Relaxed structures: Ti2Te

In Ti2Te, every Te atom was replaced by S or Se. Each began in the structure of Ti2Te, and the atoms and the lattice relaxed within its symmetry.

Ti2Te (P63/mmc), relaxed in BEEF-vdW (VASP):
{"group": "P6_3/mmc", "cell": {"a": 3.407, "c": 12.087}, "sites": [["Te", "2b", 0, 0, 0.25], ["Ti", "4f", "1/3", "2/3", 0.085]]}

Ti2Te (P63/mmc), relaxed in LDA (CP2K):
{"group": "P6_3/mmc", "cell": {"a": 3.36, "c": 11.764}, "sites": [["Te", "2b", 0, 0, 0.25], ["Ti", "4f", "1/3", "2/3", 0.0846]]}

Ti2S (P63/mmc), relaxed in BEEF-vdW (VASP):
{"group": "P6_3/mmc", "cell": {"a": 3.201, "c": 10.908}, "sites": [["S", "2b", 0, 0, 0.25], ["Ti", "4f", "1/3", "2/3", 0.0986]]}

Ti2Se (P63/mmc), relaxed in BEEF-vdW (VASP):
{"group": "P6_3/mmc", "cell": {"a": 3.283, "c": 11.377}, "sites": [["Se", "2b", 0, 0, 0.25], ["Ti", "4f", "1/3", "2/3", 0.0923]]}

Ti2Se (P63/mmc), held on the lattice of Ti2Te, relaxed in r2SCAN (our DFT code):
{"group": "P6_3/mmc", "cell": {"a": 3.419, "c": 11.956}, "sites": [["Se", "2b", 0, 0, 0.25], ["Ti", "4f", "1/3", "2/3", 0.0936]]}

Ti2Se (P63/mmc), held on the lattice of Ti2Te, relaxed in PBEsol (our DFT code):
{"group": "P6_3/mmc", "cell": {"a": 3.357, "c": 11.94}, "sites": [["Se", "2b", 0, 0, 0.25], ["Ti", "4f", "1/3", "2/3", 0.0937]]}

Ti2Se (P63/mmc), held on the lattice of Ti2Te, relaxed in BEEF-vdW (VASP):
{"group": "P6_3/mmc", "cell": {"a": 3.407, "c": 12.087}, "sites": [["Se", "2b", 0, 0, 0.25], ["Ti", "4f", "1/3", "2/3", 0.0925]]}

Ti2Se (P63/mmc), held on the lattice of Ti2Te, relaxed in r2SCAN+SOC (our DFT code):
{"group": "P6_3/mmc", "cell": {"a": 3.42, "c": 11.957}, "sites": [["Se", "2b", 0, 0, 0.25], ["Ti", "4f", "1/3", "2/3", 0.0936]]}

Ti2Se (P63/mmc), held on the lattice of Ti2Te, relaxed in HSE06 (our DFT code):
{"group": "P6_3/mmc", "cell": {"a": 3.383, "c": 11.924}, "sites": [["Se", "2b", 0, 0, 0.25], ["Ti", "4f", "1/3", "2/3", 0.0928]]}

Ti2Se (P63/mmc), held on the lattice of Ti2Te, relaxed in LDA (CP2K):
{"group": "P6_3/mmc", "cell": {"a": 3.36, "c": 11.764}, "sites": [["Se", "2b", 0, 0, 0.25], ["Ti", "4f", "1/3", "2/3", 0.0934]]}
